Relaxed structures: InGaZnO4

One point defect at a time was put into InGaZnO4: O vacancy (next to 1 Ga and 3 Zn); Ga-on-Zn antisite; F interstitial. The perfect cell has 28 atoms. Its lattice was held, and the atoms relaxed.

A neutral F interstitial in InGaZnO4 (R3m), 28-atom cell, spin-polarized, relaxed in PBEsol:
{"group": "R3m", "cell": {"a": 6.63, "c": 25.751}, "sites": [["F", "3a", 0, 0, 0.0829], ["Ga", "3a", 0, 0, 0.287], ["Ga", "9b", 0.0002, 0.5001, 0.2863], ["In", "3a", 0, 0, 0.5108], ["In", "9b", 0.1677, 0.3353, 0.8345], ["O", "3a", 0, 0, 0.2109], ["O", "3a", 0, 0, 0.3661], ["O", "3a", 0, 0, 0.613], ["O", "3a", 0, 0, 0.7942], ["O", "9b", 0.0172, 0.5086, 0.3612], ["O", "9b", 0.1682, 0.3363, 0.9569], ["O", "9b", 0.1746, 0.3492, 0.5452], ["O", "9b", 0.1779, 0.3559, 0.1314], ["Zn", "3a", 0, 0, 0.7191], ["Zn", "9b", 0.0029, 0.5014, 0.7199]]}
